Relaxed structures: H4PF

In H4PF, a fraction x of the P atoms was replaced by As. Every composition used one cell of 24 atoms with 4 of these sites, and the atoms and the lattice relaxed.

H4PF (P63mc), relaxed in PBE+D3(BJ):
{"group": "P6_3mc", "cell": {"a": 5.773, "c": 9.428}, "sites": [["F", "2b", "1/3", "2/3", 0.0417], ["H", "2b", "1/3", "2/3", 0.1456], ["H", "6c", 0.087, 0.5435, 0.4396], ["P", "2b", "1/3", "2/3", 0.3641]]}

H4AsF (Cmc21), relaxed in PBE+D3(BJ):
{"group": "Cmc2_1", "cell": {"a": 5.988, "b": 10.357, "c": 9.856}, "sites": [["As", "4a", 0, 0.1669, 0.8618], ["F", "4a", 0, 0.1666, 0.5418], ["H", "4a", 0, 0.0418, 0.9423], ["H", "4a", 0, 0.1667, 0.64], ["H", "8b", 0.1875, 0.2296, 0.9421]]}
